Relaxed structures: Al3NO3

A uniaxial stress strained Al3NO3 along [0001]. Positive strain is tensile. Indices refer to the conventional cell of the ordered crystal (R-3m). On the cubic axes of the simpler crystal in which N and O aren't told apart, [0001] is of the type <111>. The atoms and the rest of the lattice relaxed, so that the only stress is the imposed one.

Al3NO3 (R-3m), relaxed in PBEsol (VASP):
{"group": "R-3m", "cell": {"a": 5.629, "c": 13.998}, "sites": [["Al", "3b", 0, 0, 0.5], ["Al", "6c", 0, 0, 0.1326], ["Al", "9e", 0, 0.5, 0], ["N", "6c", 0, 0, 0.2626], ["O", "18h", 0.0175, 0.5087, 0.2493]]}

Al3NO3 (R-3m), -1% uniaxial strain along [0001], relaxed in PBEsol (VASP):
{"group": "R-3m", "cell": {"a": 5.639, "c": 13.858}, "sites": [["Al", "3b", 0, 0, 0.5], ["Al", "6c", 0, 0, 0.132], ["Al", "9e", 0, 0.5, 0], ["N", "6c", 0, 0, 0.2625], ["O", "18h", 0.0174, 0.5087, 0.2495]]}

Al3NO3 (R-3m), +1% uniaxial strain along [0001], relaxed in PBEsol (VASP):
{"group": "R-3m", "cell": {"a": 5.62, "c": 14.138}, "sites": [["Al", "3b", 0, 0, 0.5], ["Al", "6c", 0, 0, 0.1333], ["Al", "9e", 0, 0.5, 0], ["N", "6c", 0, 0, 0.2627], ["O", "18h", 0.0175, 0.5087, 0.2492]]}

Al3NO3 (R-3m), +2% uniaxial strain along [0001], relaxed in PBEsol (VASP):
{"group": "R-3m", "cell": {"a": 5.611, "c": 14.278}, "sites": [["Al", "3b", 0, 0, 0.5], ["Al", "6c", 0, 0, 0.1339], ["Al", "9e", 0, 0.5, 0], ["N", "6c", 0, 0, 0.2629], ["O", "18h", 0.0175, 0.5087, 0.249]]}

Al3NO3 (R-3m), +2% uniaxial strain along [0001], other dimensions held, relaxed in PBEsol (VASP):
{"group": "R-3m", "cell": {"a": 5.629, "c": 14.278}, "sites": [["Al", "3b", 0, 0, 0.5], ["Al", "6c", 0, 0, 0.1339], ["Al", "9e", 0, 0.5, 0], ["N", "6c", 0, 0, 0.263], ["O", "18h", 0.0175, 0.5087, 0.249]]}
